Relaxed structures: CsLiZrF6

One point defect at a time was put into CsLiZrF6: Li interstitial; He interstitial; O interstitial. The perfect cell has 27 atoms. Its lattice was held, and the atoms relaxed.

CsLiZrF6 (P312), relaxed in r2SCAN (VASP):
{"group": "P312", "cell": {"a": 5.431, "c": 6.488}, "sites": [["Cs", "1a", 0, 0, 0], ["F", "6l", 0.0025, 0.3931, 0.6764], ["Li", "1f", "2/3", "1/3", 0.5], ["Zr", "1d", "1/3", "2/3", 0.5]]}

CsLiZrF6 (P312), relaxed in WC (SIESTA):
{"group": "P312", "cell": {"a": 5.498, "c": 6.381}, "sites": [["Cs", "1a", 0, 0, 0], ["F", "6l", 0.0074, 0.3969, 0.6802], ["Li", "1f", "2/3", "1/3", 0.5], ["Zr", "1d", "1/3", "2/3", 0.5]]}

A neutral Li interstitial in CsLiZrF6 (P312), 27-atom cell, spin-polarized, relaxed in r2SCAN (VASP):
28
Lattice="2.7154 4.7032 -6.4884 2.7154 -4.7032 -6.4884 -5.4308 0 -6.4884" pbc="T T T"
F -1.589 2.593 -15.347
F 3.431 -0.06 -14.689
F 1.09 1.682 -14.519
Cs -0.484 -0.329 -12.954
F 2.039 0.167 -11.457
F -1.055 2.075 -11.076
F -0.455 -4.481 -10.455
F 1.479 -2.471 -10.409
F -1.04 -1.778 -10.16
Zr 2.774 1.533 -10.23
Li 3.075 -1.688 -9.994
Zr -2.682 1.417 -9.988
Li -0.223 3.214 -9.676
F 1.098 1.931 -9.206
Zr 0.1 -3.08 -9.084
F 3.301 -0.077 -9.107
Li -2.526 -1.66 -9.039
F -1.678 2.698 -8.618
F -2.372 0.033 -8.398
F 0.979 -1.912 -7.646
Cs -4.86 -0.306 -6.514
Cs -0.305 1.137 -6.543
Li 1.366 -1.495 -5.822
F 2.106 0.007 -5.064
F -0.36 -1.583 -4.935
F 1.784 -3.035 -4.834
F 1.589 2.64 -4.832
F 0.928 1.53 -2.477

A neutral Li interstitial in CsLiZrF6 (P312), 27-atom cell, spin-polarized, relaxed in PBEsol (VASP):
28
Lattice="2.7333 4.7343 -6.3911 2.7333 -4.7343 -6.3911 -5.4667 0 -6.3911" pbc="T T T"
F -1.607 2.623 -15.072
F 3.444 -0.035 -14.476
F 1.087 1.698 -14.339
Cs -0.42 -0.282 -12.752
F -3.349 -0.006 -11.317
F 2.088 0.13 -11.221
F -1.109 2.093 -10.939
F -0.484 -4.511 -10.335
F 1.509 -2.554 -10.288
F -1.015 -1.768 -10.065
Zr 2.804 1.539 -10.033
Li 3.069 -1.662 -9.855
Zr -2.715 1.451 -9.843
Li -0.219 3.247 -9.529
F 1.106 1.949 -9.05
Zr 0.086 -3.097 -8.982
Li -2.55 -1.655 -8.968
F 3.338 -0.061 -8.901
F -1.685 2.677 -8.476
F -2.414 0.045 -8.296
F 0.955 -1.91 -7.558
Cs -0.303 1.056 -6.467
Cs -4.937 -0.286 -6.424
Li 1.385 -1.528 -5.725
F -0.351 -1.629 -4.858
F 1.588 2.614 -4.79
F 1.804 -3.065 -4.723
F 0.983 1.623 -2.389

A neutral He interstitial in CsLiZrF6 (P312), 27-atom cell, relaxed in r2SCAN (VASP):
{"group": "R32", "cell": {"a": 9.406, "c": 19.465}, "sites": [["Cs", "9d", 0, 0.6625, 0], ["F", "18f", 0.071, 0.2041, 0.5591], ["F", "18f", 0.072, 0.2035, 0.2252], ["F", "18f", 0.0745, 0.2051, 0.8918], ["He", "3a", 0, 0, 0], ["Li", "3b", 0, 0, 0.5], ["Li", "6c", 0, 0, 0.1665], ["Zr", "9e", 0, 0.3341, 0.5]]}

A neutral He interstitial in CsLiZrF6 (P312), 27-atom cell, relaxed in PBEsol (VASP):
{"group": "R32", "cell": {"a": 9.469, "c": 19.173}, "sites": [["Cs", "9e", 0, 0.663, 0.5], ["F", "18f", 0.0706, 0.2055, 0.06], ["F", "18f", 0.0714, 0.205, 0.7263], ["F", "18f", 0.074, 0.2064, 0.3925], ["He", "3b", 0, 0, 0.5], ["Li", "3a", 0, 0, 0], ["Li", "6c", 0, 0, 0.3331], ["Zr", "9d", 0, 0.334, 0]]}

A neutral O interstitial in CsLiZrF6 (P312), 27-atom cell, relaxed in r2SCAN (VASP):
28
Lattice="2.7154 4.7032 -6.4884 2.7154 -4.7032 -6.4884 -5.4308 0 -6.4884" pbc="T T T"
O -1.58 -2.788 -14.997
F 3.225 0.065 -14.98
F -1.889 2.628 -14.463
Cs 0.054 0.106 -12.985
F -2.948 0.064 -11.216
F -0.99 -1.953 -11.032
F 1.641 -2.762 -10.947
F -0.968 1.945 -10.871
F 2.19 0.198 -10.826
F 1.762 3.08 -10.517
Li -2.488 -1.472 -9.976
Zr -2.671 1.569 -9.881
Zr 0.059 -3.129 -9.755
Li 2.717 -1.465 -9.834
Li -0.018 3.177 -9.639
Zr 2.681 1.624 -9.449
F -2.078 0.002 -8.763
F -1.597 -2.747 -8.676
F -1.773 2.942 -8.69
F 1.087 -1.815 -8.622
F 3.364 -0.073 -8.583
F 0.886 1.689 -8.543
Cs -0.109 -0.114 -6.425
Cs 2.579 -4.48 -6.266
F 1.603 2.789 -4.5
F -3.22 0.001 -4.389
F 1.597 -2.623 -4.079
F 0.693 0.669 -2.721

A neutral O interstitial in CsLiZrF6 (P312), 27-atom cell, relaxed in PBEsol (VASP):
28
Lattice="2.7333 4.7343 -6.3911 2.7333 -4.7343 -6.3911 -5.4667 0 -6.3911" pbc="T T T"
F 3.266 0.072 -14.753
O -1.569 -2.808 -14.73
F -1.913 2.674 -14.288
Cs 0.025 0.11 -12.787
Cs 5.34 0.179 -12.557
F -2.981 0.068 -11.043
F -0.985 -1.953 -10.861
F 1.64 -2.794 -10.791
F 2.214 0.196 -10.7
F -1.008 1.961 -10.723
F 1.772 3.065 -10.436
Li -2.515 -1.49 -9.808
Li 2.737 -1.474 -9.673
Zr -2.693 1.573 -9.712
Zr 0.058 -3.146 -9.601
Li -0.024 3.198 -9.512
Zr 2.696 1.637 -9.347
F -2.093 0.009 -8.599
F -1.59 -2.778 -8.51
F 1.089 -1.844 -8.464
F -1.792 2.941 -8.524
F 3.355 -0.041 -8.434
F 0.914 1.713 -8.425
Cs -0.066 -0.076 -6.34
F 1.62 2.787 -4.436
F -3.252 0.024 -4.334
F 1.612 -2.662 -4.05
F 0.707 0.702 -2.656

A neutral O interstitial in CsLiZrF6 (P312), 27-atom cell, relaxed in WC (SIESTA):
28
Lattice="2.7492 4.7618 -6.3808 2.7492 -4.7618 -6.3808 -5.4984 0 -6.3808" pbc="T T T"
Cs -0.039 -0.03 -18.98
F 3.354 0.074 -14.755
F -1.672 2.871 -14.722
O -1.538 -2.741 -14.593
Cs -0.034 0.015 -12.722
F -3.078 0.039 -10.887
F 1.579 -2.81 -10.78
F -1.058 -1.909 -10.711
F 2.189 0.131 -10.733
F -1.067 1.945 -10.69
F 1.729 2.997 -10.627
Li -2.704 -1.576 -9.593
Li 2.729 -1.496 -9.623
Zr -2.716 1.566 -9.604
Zr 0.02 -3.148 -9.544
Zr 2.753 1.655 -9.525
Li -0.006 3.231 -9.506
F -2.132 0.028 -8.453
F -1.613 -2.881 -8.393
F 1.081 -1.838 -8.435
F 3.361 0.066 -8.439
F 1.098 1.87 -8.39
F -1.743 2.916 -8.44
Cs 0.035 0.027 -6.341
F 1.622 2.764 -4.369
F 1.626 -2.819 -4.315
F -3.322 0.049 -4.291
F 0.652 0.854 -2.585
